Relaxed structures: Hf3CoGe2

Films of Hf3CoGe2 with (001) faces were cut to different thicknesses. Each has the bulk's composition, and bare surfaces. Indices refer to the conventional cell of the ordered crystal (Pnma). The in-plane lattice was held at the bulk's, and all atoms relaxed.

The (001) surface of Hf3CoGe2 (Pnma), 5.1 Å film, relaxed in r2SCAN:
12
Lattice="10.5718 0 0 0 3.8553 0 0 0 16.9944" pbc="T T F"
Ge 10.132 0.964 6.554
Hf 7.408 0.964 6.984
Co 8.995 2.891 7.265
Hf 5.032 2.891 7.404
Hf 1.121 2.891 7.667
Ge 3.207 0.964 7.953
Ge 7.365 2.891 9.041
Hf 9.451 0.964 9.328
Hf 5.54 0.964 9.591
Co 1.577 0.964 9.729
Hf 3.164 2.891 10.01
Ge 0.44 2.891 10.44

The (001) surface of Hf3CoGe2 (Pnma), 5.1 Å film, relaxed in PBEsol:
12
Lattice="10.5228 0 0 0 3.8502 0 0 0 16.9944" pbc="T T F"
Ge 10.085 0.963 6.555
Hf 7.361 0.963 7.017
Co 8.951 2.888 7.272
Hf 5.016 2.888 7.425
Hf 1.11 2.888 7.681
Ge 3.179 0.963 7.929
Ge 7.343 2.888 9.065
Hf 9.413 0.963 9.313
Hf 5.507 0.963 9.569
Co 1.572 0.963 9.722
Hf 3.162 2.888 9.977
Ge 0.438 2.888 10.439

The (001) surface of Hf3CoGe2 (Pnma), 10.3 Å film, relaxed in r2SCAN:
24
Lattice="10.5718 0 0 0 3.8553 0 0 0 22.1272" pbc="T T F"
Ge 10.242 0.964 6.495
Hf 7.443 0.964 6.743
Co 9.054 2.891 7.062
Hf 4.994 2.891 7.393
Hf 1.179 2.891 7.78
Ge 3.313 0.964 8.241
Ge 7.401 2.891 8.773
Hf 9.338 0.964 9.217
Co 1.416 0.964 9.671
Hf 5.757 0.964 9.776
Ge 0.24 2.891 10.425
Hf 3.052 2.891 10.393
Ge 5.526 2.891 11.702
Hf 8.338 2.891 11.734
Hf 0.471 0.964 12.351
Co 6.702 0.964 12.456
Hf 4.053 0.964 12.91
Ge 2.116 2.891 13.354
Ge 8.599 0.964 13.886
Hf 6.465 2.891 14.348
Hf 10.28 2.891 14.734
Co 3.768 2.891 15.065
Hf 2.157 0.964 15.384
Ge 4.956 0.964 15.632

The (001) surface of Hf3CoGe2 (Pnma), 10.3 Å film, relaxed in PBEsol:
24
Lattice="10.5228 0 0 0 3.8502 0 0 0 22.1272" pbc="T T F"
Ge 10.198 0.963 6.551
Hf 7.399 0.963 6.822
Co 9.014 2.888 7.116
Hf 4.989 2.888 7.433
Hf 1.176 2.888 7.818
Ge 3.297 0.963 8.245
Ge 7.371 2.888 8.833
Hf 9.28 0.963 9.262
Co 1.414 0.963 9.683
Hf 5.714 0.963 9.776
Ge 0.243 2.888 10.444
Hf 3.041 2.888 10.392
Ge 5.504 2.888 11.684
Hf 8.303 2.888 11.735
Hf 0.453 0.963 12.351
Co 6.676 0.963 12.444
Hf 4.019 0.963 12.865
Ge 2.109 2.888 13.294
Ge 8.558 0.963 13.882
Hf 6.438 2.888 14.309
Hf 10.25 2.888 14.694
Co 3.753 2.888 15.011
Hf 2.138 0.963 15.305
Ge 4.936 0.963 15.576

The (001) surface of Hf3CoGe2 (Pnma), 15.4 Å film, relaxed in r2SCAN:
36
Lattice="10.5718 0 0 0 3.8553 0 0 0 27.26" pbc="T T F"
Ge 10.171 0.964 6.452
Hf 7.364 0.964 6.688
Co 8.999 2.891 7.018
Hf 4.888 2.891 7.34
Hf 1.089 2.891 7.76
Ge 3.2 0.964 8.215
Ge 7.31 2.891 8.685
Hf 9.251 0.964 9.16
Co 1.362 0.964 9.748
Hf 5.677 0.964 9.715
Ge 0.169 2.891 10.415
Hf 2.987 2.891 10.351
Hf 8.247 2.891 11.586
Ge 5.416 2.891 11.675
Co 6.692 0.964 12.241
Hf 0.562 0.964 12.303
Hf 4.011 0.964 13.007
Ge 1.983 2.891 13.592
Ge 8.589 0.964 13.668
Hf 6.561 2.891 14.253
Co 3.88 2.891 15.019
Hf 10.01 2.891 14.957
Ge 5.156 0.964 15.585
Hf 2.325 0.964 15.674
Ge 10.403 0.964 16.845
Hf 7.585 0.964 16.909
Hf 4.895 2.891 17.545
Co 9.21 2.891 17.512
Hf 1.321 2.891 18.101
Ge 3.262 0.964 18.575
Ge 7.372 2.891 19.045
Hf 9.483 0.964 19.5
Hf 5.684 0.964 19.92
Co 1.572 0.964 20.242
Hf 3.207 2.891 20.572
Ge 0.401 2.891 20.808

The (001) surface of Hf3CoGe2 (Pnma), 15.4 Å film, relaxed in PBEsol:
36
Lattice="10.5228 0 0 0 3.8502 0 0 0 27.26" pbc="T T F"
Ge 10.117 0.963 6.545
Hf 7.31 0.963 6.803
Co 8.947 2.888 7.105
Hf 4.873 2.888 7.422
Hf 1.082 2.888 7.835
Ge 3.175 0.963 8.262
Ge 7.27 2.888 8.783
Hf 9.189 0.963 9.24
Co 1.346 0.963 9.79
Hf 5.626 0.963 9.757
Hf 2.969 2.888 10.4
Ge 0.163 2.888 10.462
Hf 8.212 2.888 11.63
Ge 5.397 2.888 11.701
Hf 0.541 0.963 12.331
Co 6.652 0.963 12.274
Hf 3.976 0.963 12.985
Ge 1.98 2.888 13.567
Ge 8.543 0.963 13.693
Hf 6.547 2.888 14.275
Hf 9.982 2.888 14.929
Co 3.871 2.888 14.986
Hf 2.311 0.963 15.63
Ge 5.126 0.963 15.559
Ge 10.36 0.963 16.798
Hf 7.554 0.963 16.86
Hf 4.897 2.888 17.503
Co 9.176 2.888 17.47
Hf 1.333 2.888 18.02
Ge 3.253 0.963 18.477
Ge 7.348 2.888 18.998
Hf 9.441 0.963 19.425
Hf 5.65 0.963 19.838
Co 1.575 0.963 20.155
Hf 3.213 2.888 20.457
Ge 0.406 2.888 20.715
